Computed properties of MgScSn6 (P4/mmm)

MgScSn6 was modelled from MgScGa6 (P4/mmm) by replacing Ga by Sn.

How was it computed?
Structure relaxed by r2SCAN in the program VASP. Relaxed separately: PBEsol (VASP).

Computing times, on virtual CPUs of a shared Intel Xeon server
Method | k-points | One run
r2SCAN (VASP) | 6×6×9 | not given
r2SCAN (GPAW) | 6×6×9 | 3.7 min on 8 CPUs
PBEsol (VASP) | 6×6×9 | not given
LAK (VASP) | 6×6×9 | not given
HSE06 (VASP) | 6×6×8 | not given
One run is the wall time to compute the 8-atom cell from scratch, at fixed geometry with those k-points, plus any analysis of its bands, orbitals and charges, which differs between methods. HSE06 (VASP) takes its exact exchange from every second k-point along each axis.

r2SCAN: This metal's shear constants change too much with the k-mesh or smearing to give. The density of states is a broadened average over interpolated bands, and can be 20% or more from the value at the Fermi level itself.

Where are the atoms?
The crystal is tetragonal (P4/mmm). Its primitive cell in JSON:
{"lattice_angstrom": [[6.5611, 0.0, 0.0], [0.0, 6.5611, 0.0], [0.0, 0.0, 4.6026]], "species": ["Mg", "Sc", "Sn", "Sn", "Sn", "Sn", "Sn", "Sn"], "fractional": [[0.5, 0.5, 0.0], [0.0, 0.0, 0.0], [0.0, 0.5, 0.0], [0.5, 0.0, 0.0], [0.2561, 0.2561, 0.5], [0.7439, 0.7439, 0.5], [0.7439, 0.2561, 0.5], [0.2561, 0.7439, 0.5]]}

What does the calculation predict?
Property | Method and value
Formation energy (eV/atom) | r2SCAN gives −0.073, PBEsol gives −0.224
Volume per atom (Å³) | r2SCAN gives 24.77, PBEsol gives 24.18
Bulk modulus (GPa) | r2SCAN gives 59, PBEsol gives 60
Density of states at E_F (states/eV per atom) | r2SCAN gives 0.39, PBEsol gives 0.45

It has no band gap in r2SCAN, and the states at the Fermi level are mainly Sn p and Sc d. It has none in HSE06 either. With 8×8×11 k-points in place of 6×6×9, r2SCAN gives a density of states at E_F of 0.43 states/eV per atom. SOGGA11 in the program VASP disagrees on the formation energy, giving −0.346 eV/atom.

What is known of its stability?
At 0 K, PBEsol finds no imaginary vibration at the zone centre, though the machine-learned potential PET-OMat-S finds it unstable, with imaginary vibration in a supercell of 64 atoms (down to 45i cm⁻¹).